Relaxed structures: MnSi2

The outermost plane of Si on both faces of a (001) film of MnSi2 was replaced by Ge, Sn or Au. The film has 12 atoms in its cell. They relaxed, at the in-plane lattice that an earlier step gave it.

A (001) film of MnSi2, about 15 Å thick, spin-polarized, relaxed in PBEsol:
12
Lattice="3.0722 0 0 0 3.0722 0 0 0 26.3499" pbc="T T F"
Si 0 0 6.369
Mn 1.536 1.536 7.762
Si 0 0 8.849
Si 1.536 1.536 10.143
Mn 0 0 11.355
Si 1.536 1.536 12.535
Si 0 0 13.815
Mn 1.536 1.536 14.995
Si 0 0 16.207
Si 1.536 1.536 17.501
Mn 0 0 18.588
Si 1.536 1.536 19.981

A (001) film of MnSi2, about 15 Å thick, spin-polarized, relaxed in r2SCAN (doubtful):
12
Lattice="3.0722 0 0 0 3.0722 0 0 0 26.3499" pbc="T T F"
Si 0 0 6.354
Mn 1.536 1.536 7.684
Si 0 0 8.832
Si 1.536 1.536 10.155
Mn 0 0 11.361
Si 1.536 1.536 12.535
Si 0 0 13.815
Mn 1.536 1.536 14.989
Si 0 0 16.195
Si 1.536 1.536 17.518
Mn 0 0 18.666
Si 1.536 1.536 19.996

A (001) film of MnSi2, about 15 Å thick, with Ge for the outermost Si, spin-polarized, relaxed in PBEsol:
12
Lattice="3.0722 0 0 0 3.0722 0 0 0 26.6091" pbc="T T F"
Ge 0 0 6.279
Mn 1.536 1.536 7.928
Si 0 0 8.924
Si 1.536 1.536 10.257
Mn 0 0 11.492
Si 1.536 1.536 12.662
Si 0 0 13.947
Mn 1.536 1.536 15.117
Si 0 0 16.352
Si 1.536 1.536 17.685
Mn 0 0 18.682
Ge 1.536 1.536 20.33

A (001) film of MnSi2, about 15 Å thick, with Ge for the outermost Si, spin-polarized, relaxed in r2SCAN (doubtful):
12
Lattice="3.0722 0 0 0 3.0722 0 0 0 26.6091" pbc="T T F"
Ge 0 0 6.268
Mn 1.536 1.536 7.835
Si 0 0 8.931
Si 1.536 1.536 10.279
Mn 0 0 11.495
Si 1.536 1.536 12.666
Si 0 0 13.943
Mn 1.536 1.536 15.114
Si 0 0 16.33
Si 1.536 1.536 17.678
Mn 0 0 18.774
Ge 1.536 1.536 20.341

A (001) film of MnSi2, about 15 Å thick, with Sn for the outermost Si, spin-polarized, relaxed in PBEsol:
12
Lattice="3.0722 0 0 0 3.0722 0 0 0 26.6091" pbc="T T F"
Sn 0 0 5.963
Mn 1.536 1.536 7.944
Si 0 0 8.88
Si 1.536 1.536 10.239
Mn 0 0 11.497
Si 1.536 1.536 12.659
Si 0 0 13.95
Mn 1.536 1.536 15.112
Si 0 0 16.37
Si 1.536 1.536 17.73
Mn 0 0 18.665
Sn 1.536 1.536 20.646

A (001) film of MnSi2, about 15 Å thick, with Sn for the outermost Si, spin-polarized, relaxed in r2SCAN (doubtful):
12
Lattice="3.0722 0 0 0 3.0722 0 0 0 26.6091" pbc="T T F"
Sn 0 0 5.841
Mn 1.536 1.536 7.867
Si 0 0 8.912
Si 1.536 1.536 10.284
Mn 0 0 11.494
Si 1.536 1.536 12.668
Si 0 0 13.941
Mn 1.536 1.536 15.115
Si 0 0 16.325
Si 1.536 1.536 17.697
Mn 0 0 18.742
Sn 1.536 1.536 20.768

A (001) film of MnSi2, about 15 Å thick, with Au for the outermost Si, spin-polarized, relaxed in PBEsol:
12
Lattice="3.0722 0 0 0 3.0722 0 0 0 26.6091" pbc="T T F"
Au 0 0 6.213
Mn 1.536 1.536 7.893
Si 0 0 8.901
Si 1.536 1.536 10.259
Mn 0 0 11.493
Si 1.536 1.536 12.665
Si 0 0 13.944
Mn 1.536 1.536 15.116
Si 0 0 16.35
Si 1.536 1.536 17.708
Mn 0 0 18.716
Au 1.536 1.536 20.396

A (001) film of MnSi2, about 15 Å thick, with Au for the outermost Si, spin-polarized, relaxed in r2SCAN (doubtful):
12
Lattice="3.0722 0 0 0 3.0722 0 0 0 26.6091" pbc="T T F"
Au 0 0 6.126
Mn 1.536 1.536 7.84
Si 0 0 8.949
Si 1.536 1.536 10.288
Mn 0 0 11.491
Si 1.536 1.536 12.667
Si 0 0 13.942
Mn 1.536 1.536 15.118
Si 0 0 16.321
Si 1.536 1.536 17.66
Mn 0 0 18.769
Au 1.536 1.536 20.483
